Relaxed structures from a DFT study of F on O's site in SnO2 (P42/mnm)

They can include metastable forms, forms that only their symmetry keeps from distorting, and reference structures, such as a clean host or a free molecule. Many lattices were held, and may come from another functional.

A supercell with the defect (1 F, 47 O and 24 Sn atoms, charge +1), relaxed in r2SCAN:
72
Lattice="9.5296 0 0 0 9.5296 0 0 0 9.6208" pbc="T T T"
F 1.446 1.446 0
O 6.224 1.448 0
O 3.28 3.28 0
O 8.067 3.312 0
Sn 4.765 4.764 0
Sn 9.523 4.767 0
O 1.449 6.223 0
O 6.209 6.209 0
O 8.021 8.021 0
O 3.313 8.066 0
Sn 9.43 9.429 0
Sn 4.767 9.523 0
O 3.808 0.931 1.59
O 8.632 0.938 1.575
Sn 7.145 2.384 1.602
O 0.932 3.808 1.59
O 5.667 3.825 1.604
O 3.826 5.666 1.604
O 8.603 5.68 1.606
Sn 2.385 7.144 1.602
Sn 7.122 7.122 1.616
O 0.939 8.632 1.575
O 5.68 8.603 1.606
Sn 2.46 2.46 1.677
Sn 0.009 0.009 3.2
O 1.471 1.471 3.184
O 6.223 1.45 3.201
O 8.077 3.298 3.202
Sn 4.787 4.787 3.219
Sn 9.526 4.761 3.209
O 1.451 6.223 3.201
O 6.231 6.231 3.221
O 3.298 8.077 3.202
O 8.082 8.081 3.187
Sn 4.761 9.526 3.209
O 3.335 3.335 3.26
O 3.833 0.924 4.81
O 8.622 0.933 4.81
Sn 2.371 2.371 4.81
Sn 7.147 2.378 4.81
O 0.924 3.833 4.811
O 5.714 3.852 4.81
O 3.853 5.713 4.81
O 8.607 5.694 4.811
Sn 2.378 7.147 4.81
Sn 7.174 7.174 4.811
O 0.934 8.621 4.811
O 5.695 8.607 4.811
Sn 0.009 0.009 6.42
O 1.471 1.471 6.437
O 6.223 1.45 6.42
O 3.336 3.334 6.36
O 8.077 3.298 6.419
Sn 4.787 4.787 6.402
Sn 9.526 4.761 6.413
O 1.451 6.222 6.42
O 6.231 6.231 6.4
O 3.298 8.077 6.419
O 8.082 8.081 6.434
Sn 4.761 9.526 6.412
Sn 2.46 2.46 7.944
O 3.808 0.931 8.031
O 8.633 0.938 8.046
Sn 7.145 2.384 8.019
O 0.932 3.808 8.031
O 5.667 3.825 8.017
O 3.826 5.666 8.016
O 8.604 5.68 8.015
Sn 2.385 7.144 8.019
Sn 7.122 7.122 8.006
O 0.938 8.632 8.046
O 5.68 8.603 8.015

A supercell with the defect (1 F, 127 O and 64 Sn atoms, charge +1), relaxed in r2SCAN:
192
Lattice="-9.5296 -9.5296 0 9.5296 -9.5296 0 0 -9.5296 12.8278" pbc="T T T"
O -1.45 -15.751 0
Sn -4.764 -14.293 0
Sn -0.002 -14.29 0
O 1.465 -12.853 0
O -3.304 -12.834 0
O -6.222 -10.979 0
O -1.459 -10.988 0
O 3.312 -11.001 0
Sn -4.76 -9.531 0
Sn 0 -9.53 0
Sn 4.762 -9.534 0
F -8.085 -8.085 0
O -3.323 -8.065 0
O 1.457 -8.074 0
O 6.239 -8.089 0
O -6.256 -6.255 0
O -1.472 -6.217 0
O 3.309 -6.22 0
Sn -4.769 -4.77 0
Sn -0.005 -4.768 0
O -3.324 -3.325 0
O 1.441 -3.291 0
O -1.508 -1.508 0
Sn -0.1 -0.1 0
O -0.892 -18.119 1.576
Sn -2.383 -16.673 1.601
O 0.932 -15.255 1.592
O -3.836 -15.218 1.6
O -5.688 -13.366 1.6
O -0.915 -13.376 1.606
O 3.823 -13.399 1.608
Sn -7.143 -11.913 1.601
Sn -2.381 -11.911 1.604
Sn 2.381 -11.914 1.605
Sn 7.121 -11.938 1.617
O 0.923 -10.46 1.601
O 5.687 -10.465 1.603
O -8.589 -10.422 1.576
O -3.848 -10.445 1.606
O -5.726 -8.598 1.592
O -0.93 -8.606 1.601
O 3.843 -8.605 1.601
Sn -2.385 -7.149 1.605
Sn 2.383 -7.147 1.599
O -3.869 -5.707 1.608
O 0.924 -5.687 1.601
O -0.935 -3.843 1.603
Sn 2.457 -16.602 1.689
Sn 0.009 -19.05 3.204
O -3.293 -17.611 3.199
O 1.474 -17.585 3.202
O -1.446 -15.761 3.201
Sn -4.763 -14.292 3.202
Sn 0 -14.299 3.213
Sn 4.782 -14.277 3.227
O 1.464 -12.853 3.206
O -8.082 -12.823 3.199
O -3.306 -12.836 3.201
O 6.225 -12.834 3.223
O -6.232 -10.976 3.201
O -1.458 -10.987 3.203
O 3.312 -10.996 3.205
O 8.078 -10.981 3.192
Sn -4.77 -9.529 3.213
Sn 0 -9.529 3.204
Sn 4.765 -9.53 3.205
O -3.323 -8.066 3.206
O 1.457 -8.072 3.199
O -1.466 -6.218 3.205
O 3.31 -6.219 3.196
Sn -0.001 -4.764 3.205
O 3.332 -15.727 3.274
O 0.931 -19.973 4.805
O -0.913 -18.128 4.805
O 3.835 -18.133 4.815
Sn -2.38 -16.677 4.809
Sn 2.378 -16.681 4.849
O -3.834 -15.217 4.802
O 0.926 -15.224 4.815
O 5.7 -15.212 4.823
O -5.688 -13.363 4.802
O -0.925 -13.371 4.81
O 3.847 -13.359 4.823
O 8.606 -13.363 4.807
Sn -7.148 -11.91 4.809
Sn -2.382 -11.911 4.807
Sn 2.382 -11.912 4.812
Sn 7.161 -11.898 4.817
O -3.842 -10.455 4.81
O 0.924 -10.457 4.806
O 5.696 -10.453 4.807
O -0.927 -8.605 4.806
O 3.843 -8.604 4.805
Sn -2.383 -7.148 4.812
Sn 2.386 -7.144 4.794
O 0.926 -5.687 4.805
O -1.452 -20.511 6.42
O 3.305 -20.512 6.413
Sn 0.001 -19.058 6.418
O -3.305 -17.604 6.411
O 1.456 -17.604 6.435
O -1.454 -15.754 6.413
O -6.218 -15.748 6.395
O 3.311 -15.748 6.432
Sn -4.759 -14.288 6.404
Sn -0.002 -14.292 6.418
Sn 4.771 -14.288 6.424
O -8.074 -12.835 6.411
O -3.301 -12.831 6.412
O 1.455 -12.835 6.417
O 6.229 -12.831 6.416
O -1.452 -10.981 6.408
O 3.305 -10.983 6.415
Sn -4.763 -9.531 6.418
Sn 0.001 -9.529 6.409
Sn 4.767 -9.532 6.41
O -3.305 -8.075 6.417
O 1.456 -8.074 6.393
O -1.454 -6.224 6.415
Sn -0.002 -4.763 6.41
O -0.924 -22.9 8.018
Sn -2.382 -21.441 8.021
Sn 2.382 -21.442 8.015
O -3.842 -19.984 8.018
O 0.924 -19.987 8.022
O -5.694 -18.133 8.013
O -0.927 -18.134 8.022
O 3.843 -18.133 8.023
Sn -7.152 -16.681 7.978
Sn -2.383 -16.677 8.015
Sn 2.386 -16.673 8.034
Sn 7.149 -16.677 8.019
O -8.604 -15.224 8.013
O -3.83 -15.212 8.005
O 0.926 -15.216 8.023
O 5.695 -15.217 8.026
O -5.682 -13.359 8.005
O -0.924 -13.363 8.021
O 3.842 -13.363 8.026
Sn -2.368 -11.898 8.01
Sn 2.382 -11.91 8.019
O -3.834 -10.453 8.021
O 0.931 -10.443 8.022
O -0.914 -8.599 8.022
Sn 0 -23.829 9.615
O -3.306 -22.365 9.627
O 1.464 -22.382 9.622
O -1.458 -20.516 9.625
O 3.311 -20.525 9.623
Sn -4.77 -19.059 9.615
Sn 0 -19.059 9.623
Sn 4.765 -19.06 9.623
O -8.055 -17.585 9.625
O -3.323 -17.596 9.622
O 1.457 -17.602 9.629
O 6.237 -17.611 9.628
O 8.083 -15.761 9.627
O -6.198 -15.727 9.553
O -1.466 -15.747 9.623
O 3.31 -15.748 9.631
Sn -4.747 -14.277 9.601
Sn -0.001 -14.294 9.623
Sn 4.767 -14.292 9.626
O -3.305 -12.834 9.605
O 1.448 -12.823 9.628
O -1.452 -10.981 9.636
O 3.298 -10.976 9.627
Sn 0.009 -9.52 9.624
Sn -7.072 -16.602 11.139
O 0.932 -24.785 11.236
O -0.915 -22.906 11.222
O 3.823 -22.928 11.22
Sn -2.381 -21.44 11.224
Sn 2.381 -21.444 11.223
O -3.847 -19.975 11.222
O 0.923 -19.99 11.226
O 5.686 -19.994 11.225
O -5.726 -18.127 11.236
O -0.93 -18.136 11.226
O 3.843 -18.135 11.227
Sn -2.385 -16.678 11.223
Sn 2.383 -16.676 11.229
Sn 7.146 -16.673 11.227
O -3.869 -15.237 11.22
O 0.924 -15.216 11.227
O 5.693 -15.218 11.228
O -0.935 -13.372 11.225
O 3.841 -13.366 11.228
Sn -2.409 -11.938 11.211
Sn 2.386 -11.913 11.227
O 8.638 -18.118 11.252
O 0.94 -10.422 11.252

A supercell with the defect (1 F, 47 O and 24 Sn atoms, charge +1), relaxed in HSE06:
72
Lattice="9.5124 0 0 0 9.5124 0 0 0 9.5805" pbc="T T T"
F 1.443 1.443 0
O 6.214 1.449 0
O 3.273 3.273 0
O 8.054 3.304 0
Sn 4.758 4.758 0
Sn 9.508 4.758 0
O 1.449 6.213 0
O 6.2 6.2 0
O 8.005 8.005 0
O 3.304 8.054 0
Sn 9.408 9.409 0
Sn 4.758 9.508 0
O 3.804 0.933 1.584
O 8.615 0.932 1.569
Sn 7.132 2.381 1.595
O 0.933 3.804 1.584
O 5.657 3.822 1.597
O 3.822 5.657 1.597
O 8.59 5.669 1.599
Sn 2.381 7.132 1.595
Sn 7.11 7.11 1.609
O 0.932 8.615 1.569
O 5.669 8.59 1.599
Sn 2.458 2.458 1.671
Sn 0.009 0.009 3.187
O 1.471 1.471 3.17
O 6.213 1.451 3.188
O 3.329 3.329 3.247
O 8.063 3.292 3.188
Sn 4.78 4.78 3.205
Sn 9.51 4.754 3.195
O 1.451 6.213 3.188
O 6.221 6.221 3.207
O 3.292 8.063 3.188
O 8.066 8.066 3.175
Sn 4.754 9.51 3.195
O 3.827 0.922 4.79
O 8.608 0.932 4.79
Sn 2.367 2.367 4.79
Sn 7.136 2.376 4.79
O 0.922 3.827 4.79
O 5.703 3.848 4.79
O 3.848 5.703 4.79
O 8.594 5.684 4.79
Sn 2.376 7.136 4.79
Sn 7.162 7.162 4.79
O 0.932 8.608 4.79
O 5.684 8.594 4.79
O 3.329 3.329 6.334
Sn 0.009 0.009 6.393
O 1.471 1.471 6.411
O 6.213 1.451 6.393
O 8.063 3.292 6.393
Sn 4.78 4.78 6.375
Sn 9.51 4.754 6.385
O 1.451 6.213 6.393
O 6.221 6.221 6.373
O 3.292 8.063 6.393
O 8.066 8.066 6.406
Sn 4.754 9.51 6.385
Sn 2.458 2.458 7.909
O 3.804 0.933 7.996
O 8.615 0.932 8.012
Sn 7.132 2.381 7.986
O 0.933 3.804 7.997
O 5.657 3.822 7.983
O 3.822 5.657 7.983
O 8.59 5.669 7.982
Sn 2.381 7.132 7.986
Sn 7.11 7.11 7.971
O 0.932 8.615 8.012
O 5.669 8.59 7.982

A supercell with the defect (1 F, 47 O and 24 Sn atoms, charge +1), relaxed in PBEsol:
72
Lattice="9.5435 0 0 0 9.5435 0 0 0 9.6478" pbc="T T T"
F 1.451 1.451 0
O 6.236 1.453 0
O 3.285 3.285 0
O 8.075 3.318 0
Sn 4.773 4.773 0
Sn 9.538 4.774 0
O 1.453 6.236 0
O 6.221 6.221 0
O 8.03 8.031 0
O 3.318 8.075 0
Sn 9.443 9.443 0
Sn 4.774 9.538 0
O 3.815 0.931 1.595
O 8.648 0.94 1.58
Sn 7.155 2.389 1.606
O 0.931 3.816 1.595
O 5.671 3.832 1.609
O 3.832 5.671 1.609
O 8.619 5.687 1.61
Sn 7.133 7.133 1.62
Sn 2.389 7.155 1.606
O 0.94 8.648 1.58
O 5.687 8.619 1.61
Sn 2.466 2.467 1.682
Sn 0.01 0.01 3.209
O 1.476 1.476 3.192
O 6.235 1.455 3.21
O 8.087 3.302 3.21
Sn 4.795 4.795 3.228
Sn 9.541 4.768 3.218
O 1.455 6.235 3.21
O 6.243 6.243 3.231
O 3.302 8.087 3.21
O 8.092 8.092 3.196
Sn 4.768 9.541 3.217
O 3.339 3.339 3.272
O 3.841 0.923 4.824
O 8.638 0.935 4.824
Sn 2.373 2.373 4.824
Sn 7.158 2.382 4.824
O 0.923 3.841 4.824
O 5.722 3.862 4.824
O 3.862 5.722 4.824
O 8.622 5.702 4.824
Sn 2.382 7.158 4.824
Sn 7.187 7.187 4.824
O 0.935 8.638 4.824
O 5.702 8.622 4.824
Sn 0.01 0.01 6.439
O 6.235 1.455 6.438
O 3.339 3.339 6.376
O 8.087 3.302 6.437
Sn 4.795 4.795 6.42
Sn 9.541 4.768 6.43
O 1.455 6.235 6.438
O 6.243 6.243 6.417
O 3.302 8.087 6.437
Sn 4.768 9.541 6.43
O 1.476 1.476 6.456
O 8.092 8.092 6.452
Sn 7.155 2.389 8.042
Sn 2.467 2.466 7.966
O 5.671 3.832 8.039
O 3.832 5.671 8.039
O 8.619 5.687 8.038
Sn 7.133 7.133 8.027
Sn 2.389 7.155 8.042
O 5.687 8.619 8.038
O 3.816 0.931 8.053
O 8.648 0.94 8.068
O 0.931 3.815 8.053
O 0.94 8.648 8.068
